Trigonal AlScPt2Ga2 from first principles

This crystal was built from MgScPt2Ga2 (P-3m1) by replacing Mg by Al.

We optimised the atoms and lattice with plane-wave r2SCAN in VASP, keeping the symmetry. We then ran the hybrid HSE06 (VASP) and RPA@r2SCAN (VASP) on the result. For comparison we relaxed it with the machine-learned potential PET-MAD-S 1.6.

Computing times, on virtual CPUs of a shared Intel Xeon server
Method | k-points | One run
r2SCAN (VASP) | 10×10×6 | not given
r2SCAN (GPAW) | 10×10×6 | 4 min on 4 CPUs
SCAN (VASP) | 10×10×6 | not given
r2SCAN-L (VASP) | 10×10×6 | not given
HSE06 (VASP) | 8×8×6 | not given
HSEsol (VASP) | 8×8×6 | not given
RPA@r2SCAN (VASP) | n/a | not given
PET-MAD-S 1.6 | n/a | under 1 s on 1 CPU
One run is the wall time to compute the 6-atom cell from scratch, at fixed geometry with those k-points, plus any analysis of its bands, orbitals and charges, which differs between methods. HSE06 (VASP) takes its exact exchange from every second k-point along each axis. HSEsol (VASP) takes its exact exchange from every second k-point along each axis. The RPA's time for a cell covers about twenty starts of its program, on the primitive cell and several k-meshes, which count as one run.

A machine-learned potential finds that this structure, once disturbed, distorts and gains at least 105 meV per atom. The RPA's numerical error is about 5 meV per atom in a crystal with a clear gap and 15 in one without, or at times three times that, so it doesn't resolve smaller differences. HSE06 tends to make a metal's bands too wide and its moments too large, so a GGA is often nearer to measurement. The density of states is a broadened average over interpolated bands, and can be 20% or more from the value at the Fermi level itself.

Trigonal, P-3m1 (No. 164), with a = 4.331 Å, c = 5.954 Å
Al 1b (0, 0, 1/2)
Sc 1a (0, 0, 0)
Ga 2d (2/3, 1/3, 0.259)
Pt 2d (1/3, 2/3, 0.273)

Formation energy (eV/atom): r2SCAN gives −0.878, RPA@r2SCAN gives −0.841, PET-MAD-S 1.6 gives −0.878
Volume per atom (Å³): r2SCAN gives 16.12, PET-MAD-S 1.6 gives 16.16
Bulk modulus (GPa): PET-MAD-S 1.6 gives 125
Density of states at E_F (states/eV per atom): r2SCAN gives 0.38, HSE06 gives 0.31

It has no band gap in r2SCAN. It has none in HSE06 or HSEsol either.

At 0 K, PET-MAD-S 1.6 finds it unstable, with imaginary vibration in a supercell of 48 atoms (down to 51i cm⁻¹).